Crystal record: Nb6MoW5 (Imm2)

Nb6MoW5 was built from NbW (Fd-3m) by replacing 16.7% of the W by Mo in an ordered pattern.

The DFT code relaxed the cell in r2SCAN, with the DFT code's soft PAW datasets, plane waves to 500 eV, Gaussian smearing of 0.1 eV. A copy was also relaxed with the hybrid HSE06 and PBEsol.

Computing times, on virtual CPUs of a shared Intel Xeon server
Method | k-points | One run
r2SCAN | 7×7×7 | 2.7 min on 2 CPUs
PBEsol | 7×7×7 | 3.7 min on 1 CPU
HSE06 | 7×7×7 | 2.1 min on 16 CPUs
One run is the wall time to compute the 12-atom cell from scratch, at fixed geometry with those k-points, plus any analysis of its bands, orbitals and charges, which differs between methods.

HSE06 tends to make a metal's bands too wide and its moments too large, so a GGA is often nearer to measurement. The density of states is a broadened average over interpolated bands, and can be 20% or more from the value at the Fermi level itself. The k-mesh alone can make changes of about 3% in the density of states, so its trend here is hardly resolved.

The crystal is orthorhombic (Imm2). Its primitive cell in POSCAR format:
Nb6MoW5
1.0
3.2253 2.2806 2.2806
0 4.5583 -4.5583
-3.2136 2.2738 6.8321
Nb Mo W
6 1 5
Direct
0.5 0.7516 0
0.8338 0.4154 0.3324
0.1662 0.083 0.6676
0 0.5004 0
0.3328 0.1669 0.3344
0.6672 0.8326 0.6656
0 0.0003 0
0.3335 0.6663 0.333
0.6665 0.3334 0.667
0.5 0.2506 0
0.8332 0.9165 0.3335
0.1668 0.583 0.6665

Formation energy (eV/atom): r2SCAN gives −0.067, HSE06 gives −0.065, PBEsol gives −0.077
Volume per atom (Å³): r2SCAN gives 16.72, HSE06 gives 16.56, PBEsol gives 16.39
Bulk modulus (GPa): PBEsol gives 249
Density of states within 0.4 eV of E_F (states/eV per atom): r2SCAN gives 0.70, HSE06 gives 0.62, PBEsol gives 0.69
Shear modulus (GPa): PBEsol gives 88

It has no band gap in r2SCAN, and the states at the Fermi level are mainly Nb d and W d. It has none in HSE06 either. The machine-learned potential PET-MAD-S 1.6 disagrees on the bulk modulus, giving 168 GPa.

At 0 K, r2SCAN finds no imaginary vibration at the zone centre.